SrCu4Sb4 (I4/m)

SrCu4Sb4 was derived from CaAu4Bi4 (I4/m) by replacing Ca by Sr, then replacing Bi by Sb, then replacing Au by Cu.

PBEsol: plane-wave DFT (our DFT code), gave the structure
HSE06: hybrid DFT (our DFT code), relaxed for itself
PET-OMAD-S: machine-learned potential, relaxed for itself

Computing times, on virtual CPUs of a shared AMD EPYC server
Method | k-points | One run
PBEsol (our DFT code) | 7×7×7 | 49 s on 1 CPU
r2SCAN (VASP) | 7×7×7 | not given
HSE06 (our DFT code) | 7×7×7 | 50 s on 12 CPUs
PET-OMAD-S | n/a | under 1 s on 1 CPU
One run is the wall time to compute the 9-atom cell from scratch, at fixed geometry with those k-points, plus any analysis of its bands, orbitals and charges, which differs between methods.

A machine-learned potential finds that this structure, once disturbed, distorts and gains at least 40 meV per atom. HSE06 tends to make a metal's bands too wide and its moments too large, so a GGA is often nearer to measurement. The density of states is a broadened average over interpolated bands, and can be 20% or more from the value at the Fermi level itself.

data_SrCu4Sb4
_symmetry_space_group_name_H-M 'I4/m'
_symmetry_Int_Tables_number 87
_cell_length_a 9.107
_cell_length_b 9.107
_cell_length_c 4.66
_cell_angle_alpha 90
_cell_angle_beta 90
_cell_angle_gamma 90
loop_
_atom_site_label
_atom_site_fract_x
_atom_site_fract_y
_atom_site_fract_z
Sr1 0 0 0
Cu1 0.2972 0.4285 0
Sb1 0.3393 0.1484 0

Formation energy (eV/atom): PBEsol gives −0.072, HSE06 gives −0.112, PET-OMAD-S gives −0.082
Volume per atom (Å³): PBEsol gives 21.47, HSE06 gives 23.12, PET-OMAD-S gives 21.46
Bulk modulus (GPa): PBEsol gives 57, PET-OMAD-S gives 57
Density of states at E_F (states/eV per atom): PBEsol gives 0.31, HSE06 gives 0.29
Shear modulus (GPa): PBEsol gives 17, PET-OMAD-S gives 19
Debye temperature from elasticity (K): PBEsol gives 188, PET-OMAD-S gives 198
Highest phonon at Γ (cm⁻¹): PBEsol gives 231, PET-OMAD-S gives 229

It has no band gap in PBEsol. It has none in HSE06 either.

At 0 K, PBEsol finds no imaginary vibration at the zone centre.